Relaxed structures: Mn4N

A uniaxial stress strained Mn4N along [001]. Positive strain is tensile. The atoms and the rest of the lattice relaxed, so that the only stress is the imposed one.

Mn4N (Pm-3m), spin-polarized, relaxed in r2SCAN+rVV10 (VASP):
{"group": "Pm-3m", "cell": {"a": 3.977}, "sites": [["Mn", "1a", 0, 0, 0], ["Mn", "3c", 0, 0.5, 0.5], ["N", "1b", 0.5, 0.5, 0.5]]}

Mn4N (Pm-3m), +0.5% uniaxial strain along [001], spin-polarized, relaxed in r2SCAN (our DFT code):
{"group": "P4/mmm", "cell": {"a": 3.977, "c": 4.004}, "sites": [["Mn", "1a", 0, 0, 0], ["Mn", "1c", 0.5, 0.5, 0], ["Mn", "2e", 0, 0.5, 0.5], ["N", "1d", 0.5, 0.5, 0.5]]}

Mn4N (Pm-3m), +0.5% uniaxial strain along [001], spin-polarized, relaxed in PBEsol (our DFT code) (doubtful):
{"group": "P4/mmm", "cell": {"a": 3.681, "c": 3.704}, "sites": [["Mn", "1a", 0, 0, 0], ["Mn", "1c", 0.5, 0.5, 0], ["Mn", "2e", 0, 0.5, 0.5], ["N", "1d", 0.5, 0.5, 0.5]]}

Mn4N (Pm-3m), +0.5% uniaxial strain along [001], spin-polarized, relaxed in r2SCAN+rVV10 (VASP):
{"group": "P4/mmm", "cell": {"a": 3.97, "c": 3.997}, "sites": [["Mn", "1a", 0, 0, 0], ["Mn", "1c", 0.5, 0.5, 0], ["Mn", "2e", 0, 0.5, 0.5], ["N", "1d", 0.5, 0.5, 0.5]]}

Mn4N (Pm-3m), +0.5% uniaxial strain along [001], spin-polarized, relaxed in HSE06 (our DFT code):
{"group": "P4/mmm", "cell": {"a": 4.073, "c": 4.102}, "sites": [["Mn", "1a", 0, 0, 0], ["Mn", "1c", 0.5, 0.5, 0], ["Mn", "2e", 0, 0.5, 0.5], ["N", "1d", 0.5, 0.5, 0.5]]}

Mn4N (Pm-3m), +1% uniaxial strain along [001], spin-polarized, relaxed in r2SCAN (our DFT code):
{"group": "P4/mmm", "cell": {"a": 3.97, "c": 4.024}, "sites": [["Mn", "1a", 0, 0, 0], ["Mn", "1c", 0.5, 0.5, 0], ["Mn", "2e", 0, 0.5, 0.5], ["N", "1d", 0.5, 0.5, 0.5]]}

Mn4N (Pm-3m), +1% uniaxial strain along [001], spin-polarized, relaxed in PBEsol (our DFT code) (doubtful):
{"group": "P4/mmm", "cell": {"a": 3.678, "c": 3.722}, "sites": [["Mn", "1a", 0, 0, 0], ["Mn", "1c", 0.5, 0.5, 0], ["Mn", "2e", 0, 0.5, 0.5], ["N", "1d", 0.5, 0.5, 0.5]]}

Mn4N (Pm-3m), +1% uniaxial strain along [001], spin-polarized, relaxed in r2SCAN+rVV10 (VASP):
{"group": "P4/mmm", "cell": {"a": 3.963, "c": 4.016}, "sites": [["Mn", "1a", 0, 0, 0], ["Mn", "1c", 0.5, 0.5, 0], ["Mn", "2e", 0, 0.5, 0.5], ["N", "1d", 0.5, 0.5, 0.5]]}

Mn4N (Pm-3m), +1% uniaxial strain along [001], spin-polarized, relaxed in HSE06 (our DFT code):
{"group": "P4/mmm", "cell": {"a": 4.065, "c": 4.122}, "sites": [["Mn", "1a", 0, 0, 0], ["Mn", "1c", 0.5, 0.5, 0], ["Mn", "2e", 0, 0.5, 0.5], ["N", "1d", 0.5, 0.5, 0.5]]}

Mn4N (Pm-3m), +1.5% uniaxial strain along [001], other dimensions held, spin-polarized, relaxed in r2SCAN (our DFT code):
{"group": "P4/mmm", "cell": {"a": 3.984, "c": 4.044}, "sites": [["Mn", "1a", 0, 0, 0], ["Mn", "1c", 0.5, 0.5, 0], ["Mn", "2e", 0, 0.5, 0.5], ["N", "1d", 0.5, 0.5, 0.5]]}

Mn4N (Pm-3m), +1.5% uniaxial strain along [001], other dimensions held, spin-polarized, relaxed in PBEsol (our DFT code) (doubtful):
{"group": "P4/mmm", "cell": {"a": 3.685, "c": 3.74}, "sites": [["Mn", "1a", 0, 0, 0], ["Mn", "1c", 0.5, 0.5, 0], ["Mn", "2e", 0, 0.5, 0.5], ["N", "1d", 0.5, 0.5, 0.5]]}

Mn4N (Pm-3m), +1.5% uniaxial strain along [001], other dimensions held, spin-polarized, relaxed in r2SCAN+rVV10 (VASP):
{"group": "P4/mmm", "cell": {"a": 3.977, "c": 4.036}, "sites": [["Mn", "1a", 0, 0, 0], ["Mn", "1c", 0.5, 0.5, 0], ["Mn", "2e", 0, 0.5, 0.5], ["N", "1d", 0.5, 0.5, 0.5]]}

Mn4N (Pm-3m), +1.5% uniaxial strain along [001], other dimensions held, spin-polarized, relaxed in HSE06 (our DFT code):
{"group": "P4/mmm", "cell": {"a": 4.081, "c": 4.143}, "sites": [["Mn", "1a", 0, 0, 0], ["Mn", "1c", 0.5, 0.5, 0], ["Mn", "2e", 0, 0.5, 0.5], ["N", "1d", 0.5, 0.5, 0.5]]}
